Computed properties of Gd2ScO2 (I4/mmm)

This crystal was derived from Gd2BiO2 (I4/mmm) by replacing Bi by Sc.

Method
Structure relaxed by PBEsol in the program VASP. Also run on that structure: MVS (VASP). Relaxed separately: the machine-learned potential PET-OMat-S.

Computing times, on virtual CPUs of a shared AMD EPYC server
Method | k-points | One run
PBEsol (VASP) | 10×10×10 | 6.8 min on 16 CPUs
MVS (VASP) | 10×10×10 | 81 min on 2 CPUs
HSE06 (VASP) | 5×5×5 | 38 min on 16 CPUs
PET-OMat-S | n/a | under 1 s on 1 CPU
One run is the wall time to compute the 5-atom cell from scratch, at fixed geometry with those k-points, plus any analysis of its bands, orbitals and charges, which differs between methods.

A machine-learned potential finds that this structure, once disturbed, distorts and gains at least 22 meV per atom. PBEsol: Without U the 4f levels lie too near the Fermi level. MVS: Without U the 4f levels lie too near the Fermi level. MVS is the meta-GGA “made very simple”, a forerunner of SCAN. The density of states is a broadened average over interpolated bands, and can be 20% or more from the value at the Fermi level itself. The spins were started parallel, and another order may lie lower.

Structure
data_Gd2ScO2
_symmetry_space_group_name_H-M 'I4/mmm'
_symmetry_Int_Tables_number 139
_cell_length_a 3.849
_cell_length_b 3.849
_cell_length_c 15.413
_cell_angle_alpha 90
_cell_angle_beta 90
_cell_angle_gamma 90
loop_
_atom_site_label
_atom_site_fract_x
_atom_site_fract_y
_atom_site_fract_z
O1 0 0.5 0.25
Gd1 0 0 0.324
Sc1 0 0 0

Properties
Property | Method and value
Formation energy (eV/atom) | PBEsol gives −2.129
Spin moment per atom (μB) | PBEsol gives 3.18, MVS gives 3.27
Volume per atom (Å³) | PBEsol gives 22.84, PET-OMat-S gives 24.47
Bulk modulus (GPa) | PET-OMat-S gives 30
Density of states at E_F (states/eV per atom) | PBEsol gives 0.90, MVS gives 0.57

It has no band gap in PBEsol, and the states at the Fermi level are mainly Sc d.

Stability
At 0 K, PET-OMat-S finds it unstable, with imaginary vibration in a supercell of 20 atoms (down to 87i cm⁻¹).